Relaxed structures: ZrCo2Al

In ZrCo2Al, one Al atom in 8 was replaced by Ga, Ge or Pb. All runs used one cell of 32 atoms, in which the atoms and the lattice relaxed.

ZrCo2Al (Fm-3m), spin-polarized, relaxed in r2SCAN:
{"group": "Fm-3m", "cell": {"a": 6.044}, "sites": [["Al", "4b", 0, 0, 0.5], ["Co", "8c", 0.25, 0.25, 0.25], ["Zr", "4a", 0, 0, 0]]}

ZrCo2Al (Fm-3m), spin-polarized, relaxed in r2SCAN+rVV10:
{"group": "Fm-3m", "cell": {"a": 6.029}, "sites": [["Al", "4b", 0, 0, 0.5], ["Co", "8c", 0.25, 0.25, 0.25], ["Zr", "4a", 0, 0, 0]]}

Ga substituting for Al in ZrCo2Al (Fm-3m), 1 in 8, spin-polarized, relaxed in r2SCAN:
{"group": "Fm-3m", "cell": {"a": 12.084}, "sites": [["Al", "4a", 0, 0, 0], ["Al", "24d", 0, 0.25, 0.25], ["Co", "32f", 0.1248, 0.1248, 0.1248], ["Co", "32f", 0.1257, 0.1257, 0.3743], ["Ga", "4b", 0, 0, 0.5], ["Zr", "8c", 0.25, 0.25, 0.25], ["Zr", "24e", 0, 0, 0.2507]]}

Ga substituting for Al in ZrCo2Al (Fm-3m), 1 in 8, spin-polarized, relaxed in PBEsol:
{"group": "Fm-3m", "cell": {"a": 11.99}, "sites": [["Al", "4a", 0, 0, 0], ["Al", "24d", 0, 0.25, 0.25], ["Co", "32f", 0.1248, 0.1248, 0.1248], ["Co", "32f", 0.1256, 0.1256, 0.3744], ["Ga", "4b", 0, 0, 0.5], ["Zr", "8c", 0.25, 0.25, 0.25], ["Zr", "24e", 0, 0, 0.2507]]}

Ga substituting for Al in ZrCo2Al (Fm-3m), 1 in 8, spin-polarized, relaxed in r2SCAN+rVV10:
{"group": "Fm-3m", "cell": {"a": 12.052}, "sites": [["Al", "4a", 0, 0, 0], ["Al", "24d", 0, 0.25, 0.25], ["Co", "32f", 0.1248, 0.1248, 0.1248], ["Co", "32f", 0.1256, 0.1256, 0.3744], ["Ga", "4b", 0, 0, 0.5], ["Zr", "8c", 0.25, 0.25, 0.25], ["Zr", "24e", 0, 0, 0.2507]]}

Ge substituting for Al in ZrCo2Al (Fm-3m), 1 in 8, spin-polarized, relaxed in r2SCAN:
{"group": "Fm-3m", "cell": {"a": 12.088}, "sites": [["Al", "4a", 0, 0, 0], ["Al", "24d", 0, 0.25, 0.25], ["Co", "32f", 0.1248, 0.1248, 0.1248], ["Co", "32f", 0.125, 0.125, 0.375], ["Ge", "4b", 0, 0, 0.5], ["Zr", "8c", 0.25, 0.25, 0.25], ["Zr", "24e", 0, 0, 0.2501]]}

Ge substituting for Al in ZrCo2Al (Fm-3m), 1 in 8, spin-polarized, relaxed in PBEsol:
{"group": "Fm-3m", "cell": {"a": 11.993}, "sites": [["Al", "4a", 0, 0, 0], ["Al", "24d", 0, 0.25, 0.25], ["Co", "32f", 0.1248, 0.1248, 0.1248], ["Co", "32f", 0.1249, 0.1249, 0.3751], ["Ge", "4b", 0, 0, 0.5], ["Zr", "8c", 0.25, 0.25, 0.25], ["Zr", "24e", 0, 0, 0.2501]]}

Ge substituting for Al in ZrCo2Al (Fm-3m), 1 in 8, spin-polarized, relaxed in r2SCAN+rVV10:
{"group": "Fm-3m", "cell": {"a": 12.056}, "sites": [["Al", "4a", 0, 0, 0], ["Al", "24d", 0, 0.25, 0.25], ["Co", "32f", 0.1248, 0.1248, 0.1248], ["Co", "32f", 0.125, 0.125, 0.375], ["Ge", "4b", 0, 0, 0.5], ["Zr", "8c", 0.25, 0.25, 0.25], ["Zr", "24e", 0, 0, 0.2501]]}

Pb substituting for Al in ZrCo2Al (Fm-3m), 1 in 8, spin-polarized, relaxed in r2SCAN:
{"group": "Fm-3m", "cell": {"a": 12.172}, "sites": [["Al", "4a", 0, 0, 0], ["Al", "24d", 0, 0.25, 0.25], ["Co", "32f", 0.1246, 0.1246, 0.1246], ["Co", "32f", 0.1288, 0.1288, 0.3712], ["Pb", "4b", 0, 0, 0.5], ["Zr", "8c", 0.25, 0.25, 0.25], ["Zr", "24e", 0, 0, 0.2474]]}

Pb substituting for Al in ZrCo2Al (Fm-3m), 1 in 8, spin-polarized, relaxed in PBEsol:
{"group": "Fm-3m", "cell": {"a": 12.074}, "sites": [["Al", "4a", 0, 0, 0], ["Al", "24d", 0, 0.25, 0.25], ["Co", "32f", 0.1246, 0.1246, 0.1246], ["Co", "32f", 0.1288, 0.1288, 0.3712], ["Pb", "4b", 0, 0, 0.5], ["Zr", "8c", 0.25, 0.25, 0.25], ["Zr", "24e", 0, 0, 0.2475]]}

Pb substituting for Al in ZrCo2Al (Fm-3m), 1 in 8, spin-polarized, relaxed in r2SCAN+rVV10:
{"group": "Fm-3m", "cell": {"a": 12.138}, "sites": [["Al", "4a", 0, 0, 0], ["Al", "24d", 0, 0.25, 0.25], ["Co", "32f", 0.1246, 0.1246, 0.1246], ["Co", "32f", 0.1287, 0.1287, 0.3713], ["Pb", "4b", 0, 0, 0.5], ["Zr", "8c", 0.25, 0.25, 0.25], ["Zr", "24e", 0, 0, 0.2475]]}
